Relaxed structures: FeAl2O4

In FeAl2O4, one Fe atom in 4 was replaced by Cu, Au or Bi. All runs used one cell of 28 atoms, in which the atoms and the lattice relaxed.

FeAl2O4 (Fd-3m), spin-polarized, relaxed in PBEsol:
{"group": "Fd-3m", "origin": 2, "cell": {"a": 8.124}, "sites": [["Al", "16d", 0, 0, 0.5], ["Fe", "8a", 0.125, 0.125, 0.125], ["O", "32e", 0.0146, 0.0146, 0.7354]]}

Au substituting for Fe in FeAl2O4 (Fd-3m), 1 in 4, spin-polarized, relaxed in PBEsol:
{"group": "P-4m2", "cell": {"a": 5.783, "c": 8.244}, "sites": [["Al", "4j", 0, 0.2508, 0.6214], ["Al", "4k", 0.2485, 0.5, 0.8713], ["Au", "1a", 0, 0, 0], ["Fe", "1c", 0.5, 0.5, 0.5], ["Fe", "2g", 0, 0.5, 0.2441], ["O", "4j", 0, 0.2233, 0.3902], ["O", "4j", 0, 0.2955, 0.8425], ["O", "4k", 0.2265, 0.5, 0.6302], ["O", "4k", 0.2802, 0.5, 0.1104]]}

Bi substituting for Fe in FeAl2O4 (Fd-3m), 1 in 4, spin-polarized, relaxed in PBEsol:
{"group": "P-4m2", "cell": {"a": 5.858, "c": 8.233}, "sites": [["Al", "4j", 0, 0.2545, 0.6156], ["Al", "4k", 0.2595, 0.5, 0.8668], ["Bi", "1a", 0, 0, 0], ["Fe", "1c", 0.5, 0.5, 0.5], ["Fe", "2g", 0, 0.5, 0.2558], ["O", "4j", 0, 0.2146, 0.3877], ["O", "4j", 0, 0.2972, 0.847], ["O", "4k", 0.2193, 0.5, 0.6342], ["O", "4k", 0.2795, 0.5, 0.1081]]}
